Trigonal Sc2TlSe from first principles

This crystal was built from Sc2InS (R3m) by replacing S by Se, then replacing In by Tl.

How was it computed?
Structure relaxed by r2SCAN in the program VASP. Also run on that structure: RPA@r2SCAN (VASP). Relaxed separately: PBEsol (VASP) and the machine-learned potential PET-MAD-S 1.6.

Computing times, on virtual CPUs of a shared Intel Xeon server
Method | k-points | One run
r2SCAN (VASP) | 11×11×11 | 4.3 min on 1 CPU
PBEsol (VASP) | 11×11×11 | 91 s on 1 CPU
rSCAN (VASP) | 11×11×11 | 5.3 min on 1 CPU
MS1 (VASP) | 11×11×11 | 2.2 min on 2 CPUs
RPA@r2SCAN (VASP) | n/a | 56 min on 16 CPUs
PET-MAD-S 1.6 | n/a | under 1 s on 1 CPU
One run is the wall time to compute the 4-atom cell from scratch, at fixed geometry with those k-points, plus any analysis of its bands, orbitals and charges, which differs between methods. The RPA's time for a cell covers about twenty starts of its program, on the primitive cell and several k-meshes, which count as one run.

The RPA's numerical error is about 5 meV per atom in a crystal with a clear gap and 15 in one without, or at times three times that, so it doesn't resolve smaller differences. The Fermi velocity is from interpolated bands, which at times puts it 10 to 20% too low. The density of states is a broadened average over interpolated bands, and can be 20% or more from the value at the Fermi level itself.

What does the calculation predict?
Property | r2SCAN | PBEsol | RPA@r2SCAN | PET-MAD-S 1.6
Formation energy (eV/atom) | −1.044 | −0.978 | −0.965 | −1.078
Volume per atom (Å³) | 22.80 | 22.04 | n/a | 22.66
Bulk modulus (GPa) | n/a | n/a | n/a | 71
Density of states at E_F (states/eV per atom) | 0.63 | 0.64 | n/a | n/a
Mean Fermi velocity (10⁵ m/s) | 3.5 | 3.5 | n/a | n/a

It has no band gap in r2SCAN, and the states at the Fermi level are mainly Sc d.

What is known of its stability?
At 0 K, PET-MAD-S 1.6 finds no imaginary vibration in a supercell of 16 atoms.

Where are the atoms?
The crystal is trigonal (R3m). Its primitive cell in extended XYZ format, in Å:
4
Lattice="0 -3.186 -1.8394 0 3.186 -1.8394 7.7816 1.062 1.8394" pbc="T T T"
Se 1.471 -1.062 -1.839
Sc 7.659 1.062 -1.839
Sc 3.125 1.062 -1.839
Tl 5.398 2.124 0